Relaxed structures: PdRuFe4

In PdRuFe4, every Fe atom was replaced by Ni or Os. Each began in the structure of PdRuFe4, and the atoms and the lattice relaxed within its symmetry.

PdRuOs4 (Cmme), held on the lattice of PdRuFe4, relaxed in PBE (VASP):
{"group": "Cmme", "cell": {"a": 2.911, "b": 4.293, "c": 24.929}, "sites": [["Os", "4g", 0, 0.25, 0.2898], ["Os", "4g", 0, 0.25, 0.4591], ["Os", "4g", 0, 0.25, 0.793], ["Os", "4g", 0, 0.25, 0.9581], ["Pd", "4g", 0, 0.25, 0.6256], ["Ru", "4g", 0, 0.25, 0.1244]]}
